Relaxed structures: CaZrPd4Bi2

In CaZrPd4Bi2 at 2 GPa, every Bi atom was replaced by As or Sb. Each began in the structure of CaZrPd4Bi2, and the atoms and the lattice relaxed at 2 GPa within its symmetry.

CaZrPd4As2 (R-3m), at 2 GPa, relaxed in PBEsol (VASP):
{"group": "R-3m", "cell": {"a": 4.538, "c": 22.864}, "sites": [["As", "6c", 0, 0, 0.2477], ["Ca", "3b", 0, 0, 0.5], ["Pd", "6c", 0, 0, 0.1125], ["Pd", "6c", 0, 0, 0.3655], ["Zr", "3a", 0, 0, 0]]}

CaZrPd4Sb2 (R-3m), at 2 GPa, relaxed in PBEsol (VASP):
{"group": "R-3m", "cell": {"a": 4.655, "c": 23.36}, "sites": [["Ca", "3b", 0, 0, 0.5], ["Pd", "6c", 0, 0, 0.1128], ["Pd", "6c", 0, 0, 0.3653], ["Sb", "6c", 0, 0, 0.2476], ["Zr", "3a", 0, 0, 0]]}
